Crystal record: MoRh2 (Immm)

MoRh2 was derived from WRh2 (Immm) by replacing W by Mo.

Method
Our DFT code relaxed the cell in r2SCAN, with our DFT code's soft PAW datasets, plane waves to 500 eV, Gaussian smearing of 0.1 eV. A copy was also relaxed with the hybrid HSE06 (our DFT code).

Computing times, on virtual CPUs of a shared AMD EPYC server
Method | k-points | One run
r2SCAN (our DFT code) | 14×14×14 | 57 s on 1 CPU
MS-PBEl (VASP) | 14×14×14 | not given
HSE06 (our DFT code) | 11×11×11 | 25 s on 6 CPUs
One run is the wall time to compute the 3-atom cell from scratch, at fixed geometry with those k-points, plus any analysis of its bands, orbitals and charges, which differs between methods.

The plasma energy is the unscreened one, from the bands' slopes on the Fermi surface, which was sampled on a fine grid of its own, and not on the k-mesh. It is not the plasmon's energy, which is shifted by transitions between bands. Among metals that have been measured, Drude fits to optical data mostly come within 10% of such values for simple and noble metals. They are up to about 40% lower for transition metals and their compounds, and lower still for strongly correlated ones. The mean over directions is a root mean square. The resistivity is only the part that phonons cause in a perfect, ordered crystal, by the Boltzmann equation with harmonic phonons and no thermal expansion. In tests, half of 74 compounds measured 1.1 to 2 times r2SCAN's value, or 1.2 to 2.1 times PBEsol's, in part from their defects. A quarter measured more, carbides often several times as much, and a few about a third less than was computed. The mean over directions is the inverse of the mean conductivity, and is near a polycrystal's value. HSE06 tends to make a metal's bands too wide and its moments too large, so a GGA is often nearer to measurement.

Structure
{"space_group": "Immm (No. 71)", "abc_angstrom": [2.713, 3.828, 8.231], "angles": [90, 90, 90], "sites": [["Rh", "4i", 0, 0, 0.3342], ["Mo", "2a", 0, 0, 0]]}

Stability
At 0 K, r2SCAN finds no imaginary vibration in a supercell of 375 atoms.

Properties
Property | Method and value
Formation energy (eV/atom) | r2SCAN gives −0.176, HSE06 gives −0.216
Volume per atom (Å³) | r2SCAN gives 14.25, HSE06 gives 14.01
Resistivity from phonons at 300 K (mean over directions), in μΩ cm | r2SCAN gives 22.6
Drude plasma energy (mean over directions), in eV | r2SCAN gives 6.58

It has no band gap in r2SCAN, and the states at the Fermi level are mainly Rh d and Mo d. It has none in HSE06 either.